Relaxed structures: V3BiSb

Biaxial strain was applied to V3BiSb in the (0001) plane. Positive strain is tensile. Indices refer to the conventional cell of the ordered crystal (R-3m). The atoms and the rest of the lattice relaxed, so that the only stress is the imposed one.

V3BiSb (R-3m), relaxed in PBEsol (Quantum ESPRESSO):
{"group": "R-3m", "cell": {"a": 5.58, "c": 19.698}, "sites": [["Bi", "6c", 0, 0, 0.0979], ["Sb", "6c", 0, 0, 0.3305], ["V", "18h", 0.0207, 0.5104, 0.1125]]}

V3BiSb (R-3m), -0.5% biaxial strain in the (0001) plane, relaxed in r2SCAN (VASP):
{"group": "R-3m", "cell": {"a": 5.587, "c": 20.131}, "sites": [["Bi", "6c", 0, 0, 0.1022], ["Sb", "6c", 0, 0, 0.3305], ["V", "18h", 0.0221, 0.5111, 0.1117]]}

V3BiSb (R-3m), -0.5% biaxial strain in the (0001) plane, relaxed in PBEsol (Quantum ESPRESSO):
{"group": "R-3m", "cell": {"a": 5.551, "c": 19.785}, "sites": [["Bi", "6c", 0, 0, 0.0984], ["Sb", "6c", 0, 0, 0.3307], ["V", "18h", 0.0202, 0.5101, 0.1124]]}

V3BiSb (R-3m), +0.5% biaxial strain in the (0001) plane, relaxed in r2SCAN (VASP):
{"group": "R-3m", "cell": {"a": 5.643, "c": 19.992}, "sites": [["Bi", "6c", 0, 0, 0.1018], ["Sb", "6c", 0, 0, 0.3301], ["V", "18h", 0.0242, 0.5121, 0.1118]]}

V3BiSb (R-3m), +0.5% biaxial strain in the (0001) plane, relaxed in PBEsol (Quantum ESPRESSO):
{"group": "R-3m", "cell": {"a": 5.607, "c": 19.603}, "sites": [["Bi", "6c", 0, 0, 0.0975], ["Sb", "6c", 0, 0, 0.3304], ["V", "18h", 0.021, 0.5105, 0.1127]]}

V3BiSb (R-3m), +1% biaxial strain in the (0001) plane, relaxed in r2SCAN (VASP):
{"group": "R-3m", "cell": {"a": 5.671, "c": 19.912}, "sites": [["Bi", "6c", 0, 0, 0.1015], ["Sb", "6c", 0, 0, 0.3299], ["V", "18h", 0.025, 0.5125, 0.112]]}

V3BiSb (R-3m), +1% biaxial strain in the (0001) plane, relaxed in PBEsol (Quantum ESPRESSO):
{"group": "R-3m", "cell": {"a": 5.635, "c": 19.49}, "sites": [["Bi", "6c", 0, 0, 0.0967], ["Sb", "6c", 0, 0, 0.3304], ["V", "18h", 0.0207, 0.5104, 0.1131]]}

V3BiSb (R-3m), +1% biaxial strain in the (0001) plane, other dimensions held, relaxed in r2SCAN (VASP):
{"group": "R-3m", "cell": {"a": 5.671, "c": 20.07}, "sites": [["Bi", "6c", 0, 0, 0.1029], ["Sb", "6c", 0, 0, 0.3298], ["V", "18h", 0.0268, 0.5134, 0.1116]]}

V3BiSb (R-3m), +1% biaxial strain in the (0001) plane, other dimensions held, relaxed in PBEsol (Quantum ESPRESSO):
{"group": "R-3m", "cell": {"a": 5.635, "c": 19.698}, "sites": [["Bi", "6c", 0, 0, 0.0988], ["Sb", "6c", 0, 0, 0.33], ["V", "18h", 0.0238, 0.5119, 0.1124]]}
